Relaxed structures: Zr3Ti5Si8

In Zr3Ti5Si8, every Ti atom was replaced by Nb, Hf or Ta. Each began in the structure of Zr3Ti5Si8, and the atoms and the lattice relaxed within its symmetry.

Zr3Ti5Si8 (Pm), relaxed in WC (SIESTA):
{"group": "Pm", "cell": {"a": 6.678, "b": 3.688, "c": 10.229, "beta": 90.4}, "sites": [["Si", "1a", 0.0283, 0, 0.6753], ["Si", "1a", 0.0628, 0, 0.1803], ["Si", "1a", 0.5311, 0, 0.0694], ["Si", "1a", 0.5526, 0, 0.5725], ["Si", "1b", 0.4494, 0.5, 0.9292], ["Si", "1b", 0.451, 0.5, 0.4282], ["Si", "1b", 0.9482, 0.5, 0.8185], ["Si", "1b", 0.9751, 0.5, 0.3267], ["Ti", "1a", 0.1708, 0, 0.9341], ["Ti", "1a", 0.1809, 0, 0.4393], ["Ti", "1a", 0.6705, 0, 0.8146], ["Ti", "1b", 0.3285, 0.5, 0.1866], ["Ti", "1b", 0.8226, 0.5, 0.5622], ["Zr", "1a", 0.6817, 0, 0.3139], ["Zr", "1b", 0.3194, 0.5, 0.6853], ["Zr", "1b", 0.827, 0.5, 0.064]]}

Zr3Nb5Si8 (Pm), relaxed in PBEsol (VASP):
{"group": "Pm", "cell": {"a": 6.649, "b": 3.736, "c": 10.235, "beta": 90.37}, "sites": [["Nb", "1a", 0.1707, 0, 0.9321], ["Nb", "1a", 0.1832, 0, 0.4403], ["Nb", "1a", 0.6692, 0, 0.8145], ["Nb", "1b", 0.3287, 0.5, 0.1868], ["Nb", "1b", 0.8206, 0.5, 0.5624], ["Si", "1a", 0.033, 0, 0.6781], ["Si", "1a", 0.0584, 0, 0.1817], ["Si", "1a", 0.5359, 0, 0.0671], ["Si", "1a", 0.5481, 0, 0.5707], ["Si", "1b", 0.449, 0.5, 0.9317], ["Si", "1b", 0.4557, 0.5, 0.4296], ["Si", "1b", 0.9474, 0.5, 0.8165], ["Si", "1b", 0.9712, 0.5, 0.3242], ["Zr", "1a", 0.6823, 0, 0.3128], ["Zr", "1b", 0.3197, 0.5, 0.6863], ["Zr", "1b", 0.8269, 0.5, 0.0652]]}

Zr3Nb5Si8 (Pm), relaxed in WC (SIESTA):
{"group": "Pm", "cell": {"a": 6.676, "b": 3.745, "c": 10.264, "beta": 90.36}, "sites": [["Nb", "1a", 0.1707, 0, 0.9322], ["Nb", "1a", 0.1832, 0, 0.4403], ["Nb", "1a", 0.6692, 0, 0.8145], ["Nb", "1b", 0.3287, 0.5, 0.1869], ["Nb", "1b", 0.8206, 0.5, 0.5624], ["Si", "1a", 0.0336, 0, 0.6778], ["Si", "1a", 0.0584, 0, 0.1813], ["Si", "1a", 0.5366, 0, 0.0675], ["Si", "1a", 0.5483, 0, 0.571], ["Si", "1b", 0.4487, 0.5, 0.9314], ["Si", "1b", 0.4555, 0.5, 0.4293], ["Si", "1b", 0.9472, 0.5, 0.8169], ["Si", "1b", 0.9705, 0.5, 0.3244], ["Zr", "1a", 0.6822, 0, 0.3128], ["Zr", "1b", 0.3198, 0.5, 0.6863], ["Zr", "1b", 0.8268, 0.5, 0.0652]]}

Zr3Hf5Si8 (Pm), relaxed in PBEsol (VASP):
{"group": "Pm", "cell": {"a": 6.871, "b": 3.766, "c": 10.458, "beta": 90.04}, "sites": [["Hf", "1a", 0.1749, 0, 0.9369], ["Hf", "1a", 0.1765, 0, 0.4373], ["Hf", "1a", 0.6752, 0, 0.8129], ["Hf", "1b", 0.3244, 0.5, 0.1869], ["Hf", "1b", 0.8241, 0.5, 0.563], ["Si", "1a", 0.041, 0, 0.6797], ["Si", "1a", 0.045, 0, 0.1808], ["Si", "1a", 0.5413, 0, 0.0694], ["Si", "1a", 0.5435, 0, 0.5698], ["Si", "1b", 0.4561, 0.5, 0.9304], ["Si", "1b", 0.457, 0.5, 0.4301], ["Si", "1b", 0.9562, 0.5, 0.8192], ["Si", "1b", 0.9598, 0.5, 0.3207], ["Zr", "1a", 0.6767, 0, 0.3133], ["Zr", "1b", 0.3235, 0.5, 0.6869], ["Zr", "1b", 0.8249, 0.5, 0.0628]]}

Zr3Hf5Si8 (Pm), relaxed in WC (SIESTA):
{"group": "Pm", "cell": {"a": 6.891, "b": 3.774, "c": 10.478, "beta": 90.04}, "sites": [["Hf", "1a", 0.1748, 0, 0.9368], ["Hf", "1a", 0.1766, 0, 0.4373], ["Hf", "1a", 0.675, 0, 0.8129], ["Hf", "1b", 0.3245, 0.5, 0.1868], ["Hf", "1b", 0.8241, 0.5, 0.5631], ["Si", "1a", 0.0413, 0, 0.6793], ["Si", "1a", 0.0458, 0, 0.1804], ["Si", "1a", 0.5416, 0, 0.0697], ["Si", "1a", 0.5441, 0, 0.5702], ["Si", "1b", 0.4556, 0.5, 0.93], ["Si", "1b", 0.4565, 0.5, 0.4297], ["Si", "1b", 0.9555, 0.5, 0.8196], ["Si", "1b", 0.9596, 0.5, 0.3211], ["Zr", "1a", 0.6767, 0, 0.3133], ["Zr", "1b", 0.3235, 0.5, 0.6869], ["Zr", "1b", 0.8249, 0.5, 0.0629]]}

Zr3Ta5Si8 (Pm), relaxed in PBEsol (VASP):
{"group": "Pm", "cell": {"a": 6.608, "b": 3.758, "c": 10.172, "beta": 90.32}, "sites": [["Si", "1a", 0.0343, 0, 0.6791], ["Si", "1a", 0.0572, 0, 0.1816], ["Si", "1a", 0.5366, 0, 0.0669], ["Si", "1a", 0.5475, 0, 0.5705], ["Si", "1b", 0.4494, 0.5, 0.9316], ["Si", "1b", 0.4556, 0.5, 0.4298], ["Si", "1b", 0.9482, 0.5, 0.8166], ["Si", "1b", 0.9699, 0.5, 0.3234], ["Ta", "1a", 0.1708, 0, 0.9332], ["Ta", "1a", 0.1813, 0, 0.4402], ["Ta", "1a", 0.6703, 0, 0.8138], ["Ta", "1b", 0.3283, 0.5, 0.1867], ["Ta", "1b", 0.8224, 0.5, 0.5625], ["Zr", "1a", 0.6811, 0, 0.3133], ["Zr", "1b", 0.32, 0.5, 0.6864], ["Zr", "1b", 0.8272, 0.5, 0.0643]]}

Zr3Ta5Si8 (Pm), relaxed in WC (SIESTA):
{"group": "Pm", "cell": {"a": 6.627, "b": 3.765, "c": 10.19, "beta": 90.32}, "sites": [["Si", "1a", 0.0347, 0, 0.6786], ["Si", "1a", 0.0576, 0, 0.1812], ["Si", "1a", 0.537, 0, 0.0673], ["Si", "1a", 0.548, 0, 0.5709], ["Si", "1b", 0.449, 0.5, 0.9313], ["Si", "1b", 0.4552, 0.5, 0.4294], ["Si", "1b", 0.9477, 0.5, 0.817], ["Si", "1b", 0.9696, 0.5, 0.3238], ["Ta", "1a", 0.1708, 0, 0.933], ["Ta", "1a", 0.1813, 0, 0.4402], ["Ta", "1a", 0.6703, 0, 0.8139], ["Ta", "1b", 0.3282, 0.5, 0.1865], ["Ta", "1b", 0.8224, 0.5, 0.5626], ["Zr", "1a", 0.6812, 0, 0.3133], ["Zr", "1b", 0.3199, 0.5, 0.6864], ["Zr", "1b", 0.8272, 0.5, 0.0644]]}

Zr3Hf5Si8 (Pm), held on the lattice of Zr3Ti5Si8, relaxed in r2SCAN (VASP):
{"group": "Pm", "cell": {"a": 6.707, "b": 3.697, "c": 10.259, "beta": 90.41}, "sites": [["Hf", "1a", 0.1737, 0, 0.9374], ["Hf", "1a", 0.1758, 0, 0.438], ["Hf", "1a", 0.6741, 0, 0.8128], ["Hf", "1b", 0.3254, 0.5, 0.187], ["Hf", "1b", 0.825, 0.5, 0.5623], ["Si", "1a", 0.0402, 0, 0.6808], ["Si", "1a", 0.0453, 0, 0.182], ["Si", "1a", 0.5408, 0, 0.0683], ["Si", "1a", 0.5434, 0, 0.5689], ["Si", "1b", 0.456, 0.5, 0.9313], ["Si", "1b", 0.4573, 0.5, 0.431], ["Si", "1b", 0.9561, 0.5, 0.8179], ["Si", "1b", 0.9607, 0.5, 0.3196], ["Zr", "1a", 0.6762, 0, 0.3131], ["Zr", "1b", 0.3241, 0.5, 0.687], ["Zr", "1b", 0.8258, 0.5, 0.0623]]}

Zr3Hf5Si8 (Pm), held on the lattice of Zr3Ti5Si8, relaxed in PBEsol (VASP):
{"group": "Pm", "cell": {"a": 6.65, "b": 3.682, "c": 10.197, "beta": 90.42}, "sites": [["Hf", "1a", 0.1738, 0, 0.9373], ["Hf", "1a", 0.1756, 0, 0.4377], ["Hf", "1a", 0.6742, 0, 0.8131], ["Hf", "1b", 0.3254, 0.5, 0.1868], ["Hf", "1b", 0.825, 0.5, 0.5625], ["Si", "1a", 0.0409, 0, 0.6804], ["Si", "1a", 0.0448, 0, 0.1814], ["Si", "1a", 0.5416, 0, 0.0691], ["Si", "1a", 0.5434, 0, 0.5695], ["Si", "1b", 0.456, 0.5, 0.9307], ["Si", "1b", 0.4572, 0.5, 0.4304], ["Si", "1b", 0.9562, 0.5, 0.8186], ["Si", "1b", 0.9599, 0.5, 0.32], ["Zr", "1a", 0.676, 0, 0.3134], ["Zr", "1b", 0.3242, 0.5, 0.6867], ["Zr", "1b", 0.8258, 0.5, 0.0625]]}

Zr3Hf5Si8 (Pm), held on the lattice of Zr3Ti5Si8, relaxed in WC (SIESTA):
{"group": "Pm", "cell": {"a": 6.678, "b": 3.688, "c": 10.229, "beta": 90.4}, "sites": [["Hf", "1a", 0.1738, 0, 0.9372], ["Hf", "1a", 0.1759, 0, 0.4377], ["Hf", "1a", 0.6742, 0, 0.8131], ["Hf", "1b", 0.3254, 0.5, 0.1868], ["Hf", "1b", 0.8249, 0.5, 0.5625], ["Si", "1a", 0.041, 0, 0.68], ["Si", "1a", 0.0454, 0, 0.181], ["Si", "1a", 0.5417, 0, 0.0694], ["Si", "1a", 0.5437, 0, 0.5698], ["Si", "1b", 0.4556, 0.5, 0.9303], ["Si", "1b", 0.4569, 0.5, 0.4301], ["Si", "1b", 0.9558, 0.5, 0.819], ["Si", "1b", 0.9598, 0.5, 0.3204], ["Zr", "1a", 0.6761, 0, 0.3133], ["Zr", "1b", 0.3241, 0.5, 0.6868], ["Zr", "1b", 0.8257, 0.5, 0.0625]]}
